Computed properties of Sn5GeSe6 (C2/m)

The starting structure is a calculated one from the Alexandria database (agm006135388).

Method
We optimised the atoms and lattice with plane-wave r2SCAN in our DFT code, keeping the symmetry. For comparison we relaxed it with PBEsol (our DFT code) and the machine-learned potential PET-MAD-S 1.6.

Computing times, on virtual CPUs of a shared AMD EPYC server
Method | k-points | One run
r2SCAN (our DFT code) | 6×6×5 | 91 s on 2 CPUs
r2SCAN (VASP) | 6×6×5 | not given
PBEsol (our DFT code) | 6×6×5 | 96 s on 1 CPU
SCAN (VASP) | 6×6×5 | not given
SCAN+rVV10 (VASP) | 6×6×5 | not given
HSE06 (our DFT code) | 6×6×5 | 68 s on 16 CPUs
PET-MAD-S 1.6 | n/a | under 1 s on 1 CPU
One run is the wall time to compute the 12-atom cell from scratch, at fixed geometry with those k-points, plus any analysis of its bands, orbitals and charges, which differs between methods.

Structure
The crystal is monoclinic (C2/m). Its primitive cell in fractional coordinates:
a, b, c = 7.294, 7.294, 7.293 Å; α, β, γ = 99.57°, 99.57°, 119.84°
Ge 0.5 0.5 0.5
Se 0.2604 0.2604 0.7493
Se 0.7396 0.7396 0.2507
Se 0.9022 0.5804 0.7413
Se 0.0978 0.4196 0.2587
Se 0.4196 0.0978 0.2587
Se 0.5804 0.9022 0.7413
Sn 0 0 0
Sn 0.6647 0.3353 0
Sn 0.3353 0.6647 0
Sn 0.8305 0.1695 0.5
Sn 0.1695 0.8305 0.5

Sn has 6 Se at 2.93 to 3.10 Å; Ge has 6 Se at 2.88 to 2.91 Å.

Stability
The polar vibrations of monochalcogenides of Ge, Sn or Pb are sensitive to the pseudopotential, the basis and, with a narrow gap or none, the k-mesh. Under one functional, two programs can differ on them by tens of cm⁻¹, and even on whether the cell is stable, so a difference between methods needn't come from the functional. At 0 K, PBEsol finds it unstable, with imaginary vibration at the zone centre (down to 38i cm⁻¹).

Properties
Property | r2SCAN | PBEsol | PET-MAD-S 1.6
Formation energy (eV/atom) | −0.356 | −0.405 | −0.364
Volume per atom (Å³) | 26.46 | 25.53 | 26.62
Bulk modulus (GPa) | n/a | 57 | n/a
Shear modulus (GPa) | n/a | 33 | n/a
Debye temperature from elasticity (K) | n/a | 259 | n/a
Highest TO phonon at Γ (cm⁻¹) | n/a | 145 | 145

It has no band gap in r2SCAN.